Magnetic moments of Zr9Mn4P (Cmcm)

The starting structure is that of Hf9Mo4As (P63/mmc), with Mo replaced by Mn, Hf replaced by Zr, and As replaced by P.

VASP relaxed the atoms and the lattice in PBE, with PBE PAW potentials (P, Mn_pv, Zr_sv), a 520 eV cutoff, Gaussian smearing of 0.1 eV and 4×4×3 k-points along the computed cell's own vectors. The spins are collinear and spin–orbit coupling is left out, so no moment has an orbital part. An atom's moment is the part within a sphere round it, so the atoms' moments needn't add up to the cell's. In a test, such moments on V to Ni lay typically 0.2 to 0.4 μB from measured ordered moments. In a test, a search of spin orders like the one below ended with antiparallel spins for three in four known antiferromagnets, and with parallel ones for seven in eight ferromagnets.

Computing times, on virtual CPUs of a shared Intel Xeon server
Method | k-points | Work | Runs | Total CPU time
PBE (VASP) | 4×4×3 | 1 cell of 28 atoms, relaxed | 6 | 26 h
A total includes any relaxation, mostly from another method's geometry, and further runs for band edges, spin states, other properties or references, whose cells and meshes can differ.

The relaxed crystal lies within 0.1 Å of the higher symmetry P63/mmc. In a test of crystals so near a higher symmetry, about one in twenty had stopped over 1 meV per atom short of its minimum. The PBE formation energy is against the pure elements, each relaxed by the same method, and has no fitted corrections. In a test on known compounds, such values lay typically 0.05 eV per atom from measured enthalpies, and over 0.18 in one case of ten. It doesn't show whether the crystal is stable against other compounds.

Property | Method and value
Net spin moment of the 28-atom cell | PBE gives 0.67 μB
Formation energy | PBE gives −0.253 eV/atom
Volume | PBE gives 18.74 Å³ per atom

In PBE the state given has antiparallel spins that don't cancel, and no gap or one of under 0.1 eV. Its spins started with sizes of 4 μB on Mn. The crystal was first relaxed from a start with parallel spins, and two other patterns of signs were then tried at that geometry. The lower lay 5 meV per atom of Mn below the first state, so it was relaxed in its turn and is the one given. The first had parallel spins, with a net moment of 6.58 μB for this cell. So small a difference leaves the true order open. The relaxation kept the symmetry of the atoms and their starting spins. Any distortions of under 0.02 Å were then averaged out. The crystal started in the space group P63/mmc and ended in Cmcm. That change may belong to this one state at 0 K, and need not be seen in a sample.

The crystal is orthorhombic, Cmcm (No. 63), with a = 8.445 Å, b = 14.583 Å, c = 8.521 Å. These and the sites are of the conventional cell, and the computed one has 28 atoms.

Element | Site | Position | Spin moment in PBE (μB)
P | 4c | 0, 0.6660, 1/4 | 0.00
Mn | 4a | 0, 0, 0 | −0.80
Mn | 4c | 0, 0.0975, 1/4 | −1.77
Mn | 8g | 0.1470, 0.0485, 3/4 | 1.52
Zr | 16h | 0.2898, 0.0969, 0.0476 | −0.02
Zr | 8f | 0, 0.1927, 0.5501 | 0.02
Zr | 4c | 0, 0.4659, 1/4 | −0.08
Zr | 8g | 0.1954, 0.2682, 1/4 | 0.01